Computed properties of CrAg5 (C2/m)

CrAg5 was derived from CrAu5 (C2/m) by replacing Au by Ag.

How was it computed?
r2SCAN: meta-GGA DFT (VASP), gave the structure
PBEsol: plane-wave DFT (GPAW), relaxed for itself
PBEsol+SOC: plane-wave DFT (VASP), at the r2SCAN geometry

Computing times, on virtual CPUs of a shared Intel Xeon server
Method | k-points | One run
r2SCAN (VASP) | 7×5×5 | not given
r2SCAN (GPAW) | 7×5×5 | 17 min on 8 CPUs
PBEsol (GPAW) | 7×5×5 | 6.5 min on 8 CPUs
PBEsol+SOC (VASP) | 7×5×5 | not given
mTASK (VASP) | 7×5×5 | not given
LAK (VASP) | 7×5×5 | not given
PBEsol+DMFT (w2dynamics) | 8×8×8 | not given
One run is the wall time to compute the 12-atom cell from scratch, at fixed geometry with those k-points, plus any analysis of its bands, orbitals and charges, which differs between methods. DMFT's k-points and times are for primitive cells, which can have fewer atoms, and one run covers its bands and all the iterations of its loop.

r2SCAN tends to overstate a metal's moments. The density of states is a broadened average over interpolated bands, and can be 20% or more from the value at the Fermi level itself. Bulk CrAg5 was computed with one antiparallel order, which can lower its symmetry. At its relaxed geometry under PBEsol, the parallel order ends about 20 meV per magnetic atom higher, and no other order was tried.

What does the calculation predict?
Method | Formation energy (eV/atom) | Volume per atom (Å³) | Density of states within 0.4 eV of E_F (states/eV per atom)
r2SCAN | 0.109 | 17.18 | 0.32
PBEsol | 0.203 | 16.43 | 0.38
PBEsol+SOC | n/a | n/a | 0.38

It has no band gap in r2SCAN, and the states at the Fermi level are mainly Cr d, Ag p and Ag d. Dynamical mean-field theory (PBEsol+DMFT in w2dynamics; U = 4.5 eV and J = 0.7 eV on Cr d) describes the paramagnet at 600 K. Such results depend on U and J. The paramagnet is a metal whose carriers scatter off the localised d electrons of Cr, so no mass enhancement is given. It has unscreened d moments of up to 4.6 μB.

What is known of its stability?
At 0 K, the machine-learned potential SevenNet-0 finds no imaginary vibration in a supercell of 24 atoms. In r2SCAN it is unstable against its elements.

Where are the atoms?
The crystal is monoclinic (C2/m). Its 12-atom cell in POSCAR format:
CrAg5
1.0
-1.6847 0 -4.7461
4.1879 -4.3203 -2.3682
-4.1879 -4.3203 2.3682
Cr Ag
2 10
Direct
0 0 0
0.5 0.5 0.5
0.25 0.25 0.75
0.5 0.167 0.167
0.5 0.833 0.833
0.25 0.5841 0.0841
0.25 0.9159 0.4159
0.75 0.75 0.25
0 0.667 0.667
0 0.333 0.333
0.75 0.0841 0.5841
0.75 0.4159 0.9159